Li2CuAl3O6 (C2/m)

The starting structure is that of LiAlO2 (R-3m), with 1/3 of the Li replaced by Cu in one ordered arrangement.

Structure relaxed by PBE in the program VASP. Also run on that structure: r2SCAN (VASP). Relaxed separately: the machine-learned potential SevenNet-l3i5.

Computing times, on virtual CPUs of a shared server
Method | k-points | One run
PBE (VASP) | 8×8×8 | 3.2 min on 2 CPUs
r2SCAN (VASP) | 8×8×8 | 6.3 min on 8 CPUs
SevenNet-l3i5 | n/a | 2.2 s on 1 CPU
One run is the wall time to compute the 12-atom cell from scratch, at fixed geometry with those k-points, plus any analysis of its bands, orbitals and charges, which differs between methods.

A machine-learned potential finds that this structure, once disturbed, distorts and gains at least 24 meV per atom.

The crystal is monoclinic (C2/m). Its primitive cell in fractional coordinates:
a, b, c = 2.893, 5.789, 7.543 Å; α, β, γ = 66.78°, 101.05°, 104.47°
Li 0.3426 0.5086 0.1765
Li 0.6574 0.4914 0.8235
O 0.0374 0.8025 0.2723
O 0.2869 0.1852 0.3887
O 0.7131 0.8148 0.6113
O 0.9626 0.1975 0.7277
O 0.3739 0.8069 0.9408
O 0.6261 0.1931 0.0592
Al 0.6682 0.0027 0.3336
Al 0.3318 0.9973 0.6664
Al 0 0 0
Cu 0 0.5 0.5

Al has 6 O at 1.90 to 1.98 Å.

Band gap (eV): PBE gives 2.29, r2SCAN gives 2.68
Formation energy (eV/atom): PBE gives −2.395, SevenNet-l3i5 gives −2.394
Volume per atom (Å³): PBE gives 9.32, SevenNet-l3i5 gives 9.20
Bulk modulus (GPa): SevenNet-l3i5 gives 88
Harmonic-mean electron mass (m_e): PBE gives 0.528

In PBE the gap is indirect; the valence edge is mainly Cu d. Local-orbital PW91 in the program SIESTA has no result, as it relaxes the crystal to another structure.

At 0 K, SevenNet-l3i5 finds it unstable, with imaginary vibration at the zone centre (down to 139i cm⁻¹).